Relaxed structures: SnPbO2

Biaxial strain was applied to SnPbO2 in the (001) plane. Positive strain is tensile. Indices refer to the conventional cell of the ordered crystal (Cmc21). The atoms and the rest of the lattice relaxed, so that the only stress is the imposed one.

SnPbO2 (Cmc21), unstable to distortion according to a learned potential, relaxed in vdW-DF-C09 (SIESTA):
{"group": "Cmc2_1", "cell": {"a": 4.818, "b": 4.927, "c": 11.773}, "sites": [["O", "4a", 0, 0.0549, 0.1885], ["O", "4a", 0, 0.4579, 0.5491], ["Pb", "4a", 0, 0.0301, 0.9908], ["Sn", "4a", 0, 0.4999, 0.73]]}

SnPbO2 (Cmc21), +1.5% biaxial strain in the (001) plane, relaxed in rev-vdW-DF2 (VASP):
{"group": "Cmc2_1", "cell": {"a": 4.866, "b": 5.218, "c": 11.689}, "sites": [["O", "4a", 0, 0.1172, 0.1869], ["O", "4a", 0, 0.4035, 0.55], ["Pb", "4a", 0, 0.0337, 0.9941], ["Sn", "4a", 0, 0.479, 0.7274]]}

SnPbO2 (Cmc21), +1.5% biaxial strain in the (001) plane, relaxed in vdW-DF-C09 (SIESTA):
{"group": "Cmc2_1", "cell": {"a": 4.89, "b": 5.001, "c": 11.614}, "sites": [["O", "4a", 0, 0.0728, 0.1905], ["O", "4a", 0, 0.4435, 0.5471], ["Pb", "4a", 0, 0.0376, 0.9909], ["Sn", "4a", 0, 0.4907, 0.7299]]}

SnPbO2 (Cmc21), +3% biaxial strain in the (001) plane, relaxed in rev-vdW-DF2 (VASP):
{"group": "Cmc2_1", "cell": {"a": 4.938, "b": 5.295, "c": 11.534}, "sites": [["O", "4a", 0, 0.1283, 0.8117], ["O", "4a", 0, 0.3942, 0.4515], ["Pb", "4a", 0, 0.0369, 0.0058], ["Sn", "4a", 0, 0.4737, 0.2725]]}

SnPbO2 (Cmc21), +3% biaxial strain in the (001) plane, relaxed in vdW-DF-C09 (SIESTA):
{"group": "Cmc2_1", "cell": {"a": 4.962, "b": 5.074, "c": 11.437}, "sites": [["O", "4a", 0, 0.0881, 0.8074], ["O", "4a", 0, 0.4308, 0.455], ["Pb", "4a", 0, 0.0413, 0.0093], ["Sn", "4a", 0, 0.4838, 0.2699]]}

SnPbO2 (Cmc21), +4.5% biaxial strain in the (001) plane, relaxed in rev-vdW-DF2 (VASP):
{"group": "Cmc2_1", "cell": {"a": 5.009, "b": 5.372, "c": 11.377}, "sites": [["O", "4a", 0, 0.1382, 0.8103], ["O", "4a", 0, 0.3864, 0.453], ["Pb", "4a", 0, 0.0389, 0.0059], ["Sn", "4a", 0, 0.4697, 0.2723]]}

SnPbO2 (Cmc21), +4.5% biaxial strain in the (001) plane, relaxed in vdW-DF-C09 (SIESTA):
{"group": "Cmc2_1", "cell": {"a": 5.034, "b": 5.148, "c": 11.237}, "sites": [["O", "4a", 0, 0.1024, 0.8049], ["O", "4a", 0, 0.4193, 0.4574], ["Pb", "4a", 0, 0.0432, 0.0097], ["Sn", "4a", 0, 0.4773, 0.2696]]}

SnPbO2 (Cmc21), +4.5% biaxial strain in the (001) plane, other dimensions held, relaxed in rev-vdW-DF2 (VASP):
{"group": "Cmc2_1", "cell": {"a": 5.009, "b": 5.372, "c": 11.835}, "sites": [["O", "4a", 0, 0.1373, 0.8143], ["O", "4a", 0, 0.3864, 0.45], ["Pb", "4a", 0, 0.0379, 0.0013], ["Sn", "4a", 0, 0.471, 0.2759]]}

SnPbO2 (Cmc21), +4.5% biaxial strain in the (001) plane, other dimensions held, relaxed in vdW-DF-C09 (SIESTA):
{"group": "Cmc2_1", "cell": {"a": 5.034, "b": 5.148, "c": 11.776}, "sites": [["O", "4a", 0, 0.0999, 0.8102], ["O", "4a", 0, 0.4204, 0.4536], ["Pb", "4a", 0, 0.0408, 0.0042], ["Sn", "4a", 0, 0.4798, 0.2736]]}
